Relaxed structures: Sr8AuAs5

One point defect at a time was put into Sr8AuAs5: Sr vacancy (site 1 of 2); Sr vacancy (site 2 of 2); C interstitial. The perfect cell has 28 atoms. Its lattice was held, and the atoms relaxed.

A neutral Sr vacancy (site 1 of 2) in Sr8AuAs5 (I-4), 28-atom cell, spin-polarized, relaxed in r2SCAN:
27
Lattice="0 0 -9.4397 -9.5201 0 0 0 9.5201 0" pbc="T T T"
Sr -8.854 3.14 -8.899
Sr -0.74 6.391 -8.948
As -2.404 3.653 -8.315
As -7.204 6.173 -8.216
Sr -5.416 3.01 -7.699
Sr -4.117 6.528 -7.687
As -4.801 0.007 -6.986
Sr -8.108 8.961 -6.448
As -8.068 2.501 -5.931
As -1.416 7.01 -5.934
Sr -1.599 3.535 -5.393
Sr -7.947 5.51 -5.245
Au -4.716 4.764 -4.74
Sr -5.437 1.629 -4.173
Sr -4.047 7.956 -4.213
As -7.166 8.285 -3.525
As -2.395 1.132 -3.374
Sr -8.804 1.772 -2.979
Sr -0.711 7.696 -2.988
As -9.515 4.729 -2.379
Sr -2.98 4.106 -1.835
Sr -6.581 5.47 -1.731
As -6.014 2.417 -1.211
As -3.487 7.196 -1.201
Sr -6.242 8.875 -0.581
Au -9.329 9.485 -0.191
Sr -2.916 0.68 -0.15

A neutral Sr vacancy (site 1 of 2) in Sr8AuAs5 (I-4), 28-atom cell, spin-polarized, relaxed in PBEsol (doubtful):
27
Lattice="0 0 -9.3224 -9.401 0 0 0 9.401 0" pbc="T T T"
Sr -2.717 0.631 -9.241
Sr -8.788 3.06 -8.812
Sr -0.709 6.297 -8.805
As -2.425 3.626 -8.226
As -7.094 6.055 -8.132
Sr -5.411 3.004 -7.633
Sr -4.067 6.457 -7.576
As -4.797 0.037 -6.947
Sr -7.935 8.835 -6.42
As -8.031 2.46 -5.867
As -1.371 6.82 -5.822
Sr -1.636 3.514 -5.329
Sr -7.865 5.429 -5.191
Au -4.665 4.745 -4.699
Sr -5.386 1.641 -4.164
Sr -3.95 7.906 -4.225
As -7.061 8.202 -3.479
As -2.424 1.11 -3.134
Sr -8.729 1.708 -2.955
Sr -0.697 7.6 -2.942
As -0.007 4.646 -2.341
Sr -2.996 3.998 -1.831
Sr -6.503 5.474 -1.742
As -6.045 2.468 -1.256
As -3.387 7.11 -1.195
Sr -6.054 8.829 -0.587
Au -9.097 9.294 -0.24

A neutral Sr vacancy (site 2 of 2) in Sr8AuAs5 (I-4), 28-atom cell, relaxed in r2SCAN:
27
Lattice="0 0 -9.4397 -9.5201 0 0 0 9.5201 0" pbc="T T T"
Sr -9.002 3.036 -8.863
Sr -0.653 6.429 -8.852
As -2.487 3.623 -8.012
As -7.164 5.864 -8.019
Sr -5.55 2.99 -7.75
Sr -4.107 6.492 -7.738
As -4.842 9.503 -7.111
Sr -1.913 0.694 -6.631
Sr -7.763 8.796 -6.595
As -8.4 2.353 -5.911
As -1.271 7.156 -5.903
Sr -1.75 4.107 -5.095
Sr -7.954 5.394 -5.113
Au -4.851 4.755 -4.673
Sr -5.57 1.642 -4.329
Sr -4.091 7.863 -4.315
As -2.587 1.119 -3.445
As -7.089 8.375 -3.409
Sr -8.954 1.712 -2.964
Sr -0.744 7.82 -2.917
As -0.108 4.75 -2.211
Sr -3.125 3.645 -1.56
Sr -6.596 5.788 -1.575
As -6.334 2.696 -1.4
As -3.362 6.79 -1.38
Sr -5.118 9.413 -0.87
Au -8.751 9.301 -0.274

A neutral Sr vacancy (site 2 of 2) in Sr8AuAs5 (I-4), 28-atom cell, relaxed in PBEsol:
27
Lattice="0 0 -9.3224 -9.401 0 0 0 9.401 0" pbc="T T T"
Sr -8.933 2.926 -8.791
Sr -0.616 6.376 -8.765
As -2.486 3.558 -7.916
As -7.082 5.767 -7.876
Sr -5.521 2.957 -7.65
Sr -4.05 6.404 -7.629
As -4.796 9.384 -6.997
Sr -7.702 8.686 -6.589
Sr -1.92 0.704 -6.465
As -8.342 2.319 -5.855
As -1.258 7.081 -5.843
Sr -1.757 4.092 -5.032
Sr -7.855 5.31 -5.003
Au -4.805 4.692 -4.454
Sr -5.532 1.63 -4.278
Sr -4.083 7.751 -4.255
As -2.596 1.089 -3.342
As -7.026 8.33 -3.308
Sr -8.876 1.693 -2.94
Sr -0.757 7.72 -2.886
As -0.118 4.691 -2.18
Sr -3.119 3.635 -1.554
Sr -6.532 5.773 -1.512
As -6.291 2.687 -1.399
As -3.323 6.712 -1.359
Sr -4.864 9.383 -0.874
Au -8.268 8.979 -0.584

A neutral C interstitial in Sr8AuAs5 (I-4), 28-atom cell, relaxed in r2SCAN:
29
Lattice="0 0 -9.4397 -9.5201 0 0 0 9.5201 0" pbc="T T T"
Au -9.508 9.476 -9.397
Sr -8.968 3.034 -8.967
Sr -0.66 6.423 -8.82
As -2.548 3.132 -8.187
As -7.121 6.224 -8.137
Sr -5.661 3.231 -7.794
Sr -4.097 6.737 -7.584
As -4.54 0.34 -7.101
C -3.567 2.163 -6.639
Sr -7.518 8.968 -6.458
Sr -1.555 0.513 -6.323
As -8.272 2.43 -6.012
As -1.413 6.92 -5.85
Sr -1.894 3.802 -5.293
Sr -8.093 5.476 -5.219
Au -4.881 4.964 -4.63
Sr -5.124 1.833 -4.4
Sr -4.045 7.933 -3.997
As -7.134 8.235 -3.533
As -2.219 1.112 -3.339
Sr -8.709 1.816 -3.042
Sr -0.668 7.694 -2.919
As -0.046 4.729 -2.184
Sr -3.024 4.048 -1.683
Sr -6.587 5.464 -1.703
As -5.998 2.401 -1.317
As -3.499 7.1 -1.095
Sr -6.401 8.911 -0.628
Sr -3.143 0.641 -0.49

A neutral C interstitial in Sr8AuAs5 (I-4), 28-atom cell, relaxed in PBEsol:
29
Lattice="0 0 -9.3224 -9.401 0 0 0 9.401 0" pbc="T T T"
Au -9.4 9.361 -9.292
Sr -8.848 2.997 -8.862
Sr -0.664 6.341 -8.713
As -2.508 3.091 -8.08
As -7.04 6.139 -8.044
Sr -5.597 3.212 -7.687
Sr -4.048 6.646 -7.475
As -4.485 0.34 -7.01
C -3.516 2.128 -6.559
Sr -7.436 8.846 -6.391
Sr -1.511 0.502 -6.257
As -8.163 2.397 -5.933
As -1.387 6.835 -5.768
Sr -1.868 3.759 -5.21
Sr -7.984 5.404 -5.144
Au -4.823 4.907 -4.594
Sr -5.072 1.814 -4.338
Sr -3.993 7.838 -3.958
As -7.043 8.147 -3.49
As -2.191 1.098 -3.306
Sr -8.597 1.777 -2.991
Sr -0.658 7.607 -2.868
As -0.047 4.665 -2.172
Sr -2.998 3.989 -1.669
Sr -6.492 5.405 -1.695
As -5.909 2.376 -1.29
As -3.466 7.004 -1.082
Sr -6.331 8.801 -0.606
Sr -3.102 0.627 -0.483
